Relaxed structures: CuVO3

In CuVO3, one V atom in 8 was replaced by Sb or Bi. All runs used one cell of 40 atoms, in which the atoms and the lattice relaxed.

Sb substituting for V in CuVO3 (R-3), 1 in 8, relaxed in r2SCAN:
{"group": "R3", "cell": {"a": 9.955, "c": 14.114}, "sites": [["Cu", "3a", 0, 0, 0.1304], ["Cu", "3a", 0, 0, 0.8608], ["Cu", "9b", 0.0013, 0.5032, 0.8599], ["Cu", "9b", 0.1647, 0.8288, 0.4751], ["O", "9b", 0.0023, 0.1834, 0.0729], ["O", "9b", 0.0138, 0.1616, 0.7431], ["O", "9b", 0.0179, 0.6682, 0.7439], ["O", "9b", 0.0189, 0.3478, 0.588], ["O", "9b", 0.0196, 0.8489, 0.5922], ["O", "9b", 0.1523, 0.671, 0.5899], ["O", "9b", 0.1674, 0.1515, 0.2593], ["O", "9b", 0.1731, 0.4816, 0.0795], ["Sb", "3a", 0, 0, 0.3489], ["V", "3a", 0, 0, 0.6467], ["V", "9b", 0.0062, 0.5058, 0.3544], ["V", "9b", 0.0118, 0.4985, 0.6461]]}

Sb substituting for V in CuVO3 (R-3), 1 in 8, relaxed in PBEsol:
{"group": "R3", "cell": {"a": 9.92, "c": 14.023}, "sites": [["Cu", "3a", 0, 0, 0.132], ["Cu", "3a", 0, 0, 0.8598], ["Cu", "9b", 0.0016, 0.5033, 0.8602], ["Cu", "9b", 0.1634, 0.8277, 0.475], ["O", "9b", 0.0026, 0.1821, 0.0734], ["O", "9b", 0.0125, 0.161, 0.7435], ["O", "9b", 0.0174, 0.6677, 0.7432], ["O", "9b", 0.0185, 0.3469, 0.5881], ["O", "9b", 0.0191, 0.8481, 0.5916], ["O", "9b", 0.154, 0.6721, 0.5888], ["O", "9b", 0.1684, 0.1529, 0.2588], ["O", "9b", 0.1712, 0.4793, 0.081], ["Sb", "3a", 0, 0, 0.3501], ["V", "3a", 0, 0, 0.6473], ["V", "9b", 0.0062, 0.5047, 0.3534], ["V", "9b", 0.0131, 0.5001, 0.6467]]}

Sb substituting for V in CuVO3 (R-3), 1 in 8, relaxed in r2SCAN+rVV10:
{"group": "R3", "cell": {"a": 9.933, "c": 14.014}, "sites": [["Cu", "3a", 0, 0, 0.1315], ["Cu", "3a", 0, 0, 0.8602], ["Cu", "9b", 0.0016, 0.5028, 0.8601], ["Cu", "9b", 0.1641, 0.8284, 0.4751], ["O", "9b", 0.0027, 0.1834, 0.0737], ["O", "9b", 0.0134, 0.1613, 0.7435], ["O", "9b", 0.0177, 0.6674, 0.7438], ["O", "9b", 0.0192, 0.3477, 0.588], ["O", "9b", 0.0193, 0.8484, 0.5916], ["O", "9b", 0.153, 0.6715, 0.5893], ["O", "9b", 0.1672, 0.1514, 0.2587], ["O", "9b", 0.1726, 0.4816, 0.08], ["Sb", "3a", 0, 0, 0.3492], ["V", "3a", 0, 0, 0.6465], ["V", "9b", 0.0059, 0.505, 0.3542], ["V", "9b", 0.012, 0.4993, 0.6463]]}

Sb substituting for V in CuVO3 (R-3), 1 in 8, relaxed in HSE06:
{"group": "R3", "cell": {"a": 9.996, "c": 14.65}, "sites": [["Cu", "3a", 0, 0, 0.1208], ["Cu", "3a", 0, 0, 0.8696], ["Cu", "9b", 0.0014, 0.4952, 0.1365], ["Cu", "9b", 0.1572, 0.8231, 0.1938], ["O", "9b", 0.0016, 0.8129, 0.9321], ["O", "9b", 0.0168, 0.1618, 0.7397], ["O", "9b", 0.019, 0.3518, 0.5849], ["O", "9b", 0.0206, 0.678, 0.7483], ["O", "9b", 0.0229, 0.8539, 0.5977], ["O", "9b", 0.1455, 0.4771, 0.7337], ["O", "9b", 0.1698, 0.1508, 0.263], ["O", "9b", 0.1792, 0.4801, 0.0744], ["Sb", "3a", 0, 0, 0.345], ["V", "3a", 0, 0, 0.6485], ["V", "9b", 0.0093, 0.4891, 0.6441], ["V", "9b", 0.0094, 0.5138, 0.3573]]}

Bi substituting for V in CuVO3 (R-3), 1 in 8, spin-polarized, relaxed in r2SCAN:
{"group": "R3", "cell": {"a": 10.106, "c": 13.924}, "sites": [["Bi", "3a", 0, 0, 0.3814], ["Cu", "3a", 0, 0, 0.1458], ["Cu", "3a", 0, 0, 0.8628], ["Cu", "9b", 0.0097, 0.5119, 0.8594], ["Cu", "9b", 0.1695, 0.3493, 0.4737], ["O", "9b", 0, 0.6763, 0.0767], ["O", "9b", 0.0175, 0.35, 0.5868], ["O", "9b", 0.0204, 0.8525, 0.5858], ["O", "9b", 0.0219, 0.1637, 0.7391], ["O", "9b", 0.1444, 0.4375, 0.0859], ["O", "9b", 0.1507, 0.672, 0.5889], ["O", "9b", 0.1723, 0.4907, 0.7368], ["O", "9b", 0.1734, 0.1545, 0.258], ["V", "3a", 0, 0, 0.6422], ["V", "9b", 0.0048, 0.4953, 0.6441], ["V", "9b", 0.1591, 0.8245, 0.6874]]}

Bi substituting for V in CuVO3 (R-3), 1 in 8, spin-polarized, relaxed in PBEsol:
{"group": "R3", "cell": {"a": 10.061, "c": 13.845}, "sites": [["Bi", "3a", 0, 0, 0.3816], ["Cu", "3a", 0, 0, 0.1469], ["Cu", "3a", 0, 0, 0.8613], ["Cu", "9b", 0.0096, 0.5118, 0.8607], ["Cu", "9b", 0.1707, 0.3492, 0.4734], ["O", "9b", 0.0009, 0.6761, 0.076], ["O", "9b", 0.0183, 0.349, 0.587], ["O", "9b", 0.0195, 0.8509, 0.5855], ["O", "9b", 0.0209, 0.1629, 0.7393], ["O", "9b", 0.1428, 0.4374, 0.0868], ["O", "9b", 0.1524, 0.6724, 0.5881], ["O", "9b", 0.1725, 0.4918, 0.7371], ["O", "9b", 0.1742, 0.1543, 0.2575], ["V", "3a", 0, 0, 0.6424], ["V", "9b", 0.0057, 0.4956, 0.6448], ["V", "9b", 0.1599, 0.8251, 0.6865]]}

Bi substituting for V in CuVO3 (R-3), 1 in 8, spin-polarized, relaxed in r2SCAN+rVV10:
{"group": "R3", "cell": {"a": 10.078, "c": 13.824}, "sites": [["Bi", "3a", 0, 0, 0.3833], ["Cu", "3a", 0, 0, 0.1478], ["Cu", "3a", 0, 0, 0.8618], ["Cu", "9b", 0.0101, 0.511, 0.8599], ["Cu", "9b", 0.1705, 0.3488, 0.4732], ["O", "9b", 0.0013, 0.6779, 0.0765], ["O", "9b", 0.0179, 0.3496, 0.5869], ["O", "9b", 0.02, 0.8519, 0.5851], ["O", "9b", 0.022, 0.1637, 0.7395], ["O", "9b", 0.1429, 0.4375, 0.0862], ["O", "9b", 0.1511, 0.6724, 0.5879], ["O", "9b", 0.1723, 0.1537, 0.2581], ["O", "9b", 0.1725, 0.4919, 0.7371], ["V", "3a", 0, 0, 0.6422], ["V", "9b", 0.0049, 0.4958, 0.6443], ["V", "9b", 0.1603, 0.8249, 0.6869]]}
